Cs3Ta2BiO9 (P-3m1)

This crystal was derived from K3Ta2BiO9 (P-3m1) by replacing K by Cs.

Structure relaxed by HSE06 in our DFT code. Relaxed separately: r2SCAN (our DFT code) and the machine-learned potential MACE-MPA-0.

Computing times, on virtual CPUs of a shared AMD EPYC server
Method | k-points | One run
HSE06 (our DFT code) | 5×5×4 | 45 s on 4 CPUs
HSE06 (VASP) | 3×3×3 | not given
r2SCAN (our DFT code) | 5×5×4 | 32 s on 1 CPU
SCAN+rVV10 (VASP) | 5×5×4 | not given
SCAN (VASP) | 5×5×4 | not given
HSE12 (VASP) | 3×3×2 | not given
MACE-MPA-0 | n/a | under 1 s on 1 CPU
One run is the wall time to compute the 15-atom cell from scratch, at fixed geometry with those k-points, plus any analysis of its bands, orbitals and charges, which differs between methods. Semilocal runs correct the energies, forces and stresses of HSE06 (VASP) for a coarse k-mesh, and a single run's time leaves them out.

A machine-learned potential finds that this structure, once disturbed, distorts and gains at least 86 meV per atom. Spin-orbit coupling is left out of the properties listed below, though the crystal holds Bi.

The crystal is trigonal (P-3m1). Its primitive cell in POSCAR format:
Cs3Ta2BiO9
1.0
5.8694 0 0
-2.9347 5.0831 0
0 0 7.1914
O Cs Ta Bi
9 3 2 1
Direct
0.5 0 0
0 0.5 0
0.5 0.5 0
0.1727 0.8273 0.6755
0.8273 0.1727 0.3245
0.1727 0.3454 0.6755
0.8273 0.6546 0.3245
0.6546 0.8273 0.6755
0.3454 0.1727 0.3245
0 0 0
0.3333 0.6667 0.3357
0.6667 0.3333 0.6643
0.3333 0.6667 0.8395
0.6667 0.3333 0.1605
0 0 0.5

At 0 K, PBEsol in our DFT code finds no imaginary vibration at the zone centre, though MACE-MPA-0 finds it unstable, with imaginary vibration at the zone centre (down to 61i cm⁻¹).

Band gap (eV): HSE06 gives 1.97, r2SCAN gives 0.76
Formation energy (eV/atom): HSE06 gives −1.895, r2SCAN gives −2.112, MACE-MPA-0 gives −2.080
Volume per atom (Å³): HSE06 gives 14.30, r2SCAN gives 14.52, MACE-MPA-0 gives 15.98
Bulk modulus (GPa): MACE-MPA-0 gives 53

In HSE06 the gap is nearly direct; the conduction edge is mainly O p, Bi s and Ta d. PBEsol in our DFT code disagrees on the bulk modulus, giving 147 GPa.